Relaxed structures: SrMnAsO6

One point defect at a time was put into SrMnAsO6: O vacancy; O interstitial. The perfect cell has 27 atoms. Its lattice was held, and the atoms relaxed.

SrMnAsO6 (P312), spin-polarized, relaxed in r2SCAN:
{"group": "P312", "cell": {"a": 4.896, "c": 5.43}, "sites": [["As", "1f", "2/3", "1/3", 0.5], ["Mn", "1d", "1/3", "2/3", 0.5], ["O", "6l", 0.3889, 0.0051, 0.3079], ["Sr", "1a", 0, 0, 0]]}

SrMnAsO6 (P312), spin-polarized, relaxed in PBEsol:
{"group": "P312", "cell": {"a": 4.897, "c": 5.38}, "sites": [["As", "1d", "1/3", "2/3", 0.5], ["Mn", "1f", "2/3", "1/3", 0.5], ["O", "6l", 0.0017, 0.3881, 0.6942], ["Sr", "1a", 0, 0, 0]]}

A neutral O vacancy in SrMnAsO6 (P312), 27-atom cell, spin-polarized, relaxed in r2SCAN:
26
Lattice="2.4481 4.2403 -5.4302 2.4481 -4.2403 -5.4302 -4.8963 0 -5.4302" pbc="T T T"
O 2.798 -0.003 -12.888
O -1.574 2.64 -12.594
O -1.511 -2.68 -12.505
Sr 4.604 -0.014 -11.038
Sr -0.02 0.019 -10.872
O -0.895 -1.699 -9.24
O 1.88 0.017 -9.204
O -2.963 0.082 -9.223
O -0.904 1.734 -9.154
O 1.44 -2.646 -9.137
O 1.505 2.546 -9.127
Mn -2.449 -1.379 -8.171
As 2.582 1.38 -8.242
Mn 2.504 -1.398 -8.132
As -2.497 1.402 -8.079
As 0.033 -2.558 -8.036
Mn 0.043 2.57 -7.982
O -1.477 -2.598 -7.091
O -1.8 0.028 -7.129
O 3.1 0.061 -7.14
O 0.973 -1.602 -6.959
O 0.951 1.55 -7.015
O -1.535 2.569 -7.047
Sr -0.034 -0.04 -5.296
O 1.547 -2.633 -3.846
O 1.595 2.644 -3.721

A neutral O vacancy in SrMnAsO6 (P312), 27-atom cell, spin-polarized, relaxed in PBEsol:
26
Lattice="2.4485 4.2409 -5.3795 2.4485 -4.2409 -5.3795 -4.8969 0 -5.3795" pbc="T T T"
O 2.798 -0.002 -12.74
O -1.563 2.646 -12.458
O -1.517 -2.681 -12.383
Sr 4.595 -0.008 -10.942
Sr -0.013 0.021 -10.769
O -0.906 -1.695 -9.169
O -2.967 0.063 -9.153
O 1.446 -2.643 -9.064
O 1.88 0.007 -9.128
O -0.903 1.728 -9.079
O 1.496 2.557 -9.054
As 2.578 1.377 -8.154
Mn -2.452 -1.381 -8.094
Mn 2.505 -1.401 -8.058
As 0.032 -2.553 -7.958
As -2.493 1.4 -8.016
Mn 0.045 2.576 -7.907
O -1.799 0.019 -7.053
O 3.108 0.042 -7.06
O -1.486 -2.589 -7.01
O -1.53 2.583 -6.978
O 0.986 -1.595 -6.878
O 0.961 1.548 -6.946
Sr -0.035 -0.035 -5.249
O 1.554 -2.633 -3.814
O 1.582 2.641 -3.711
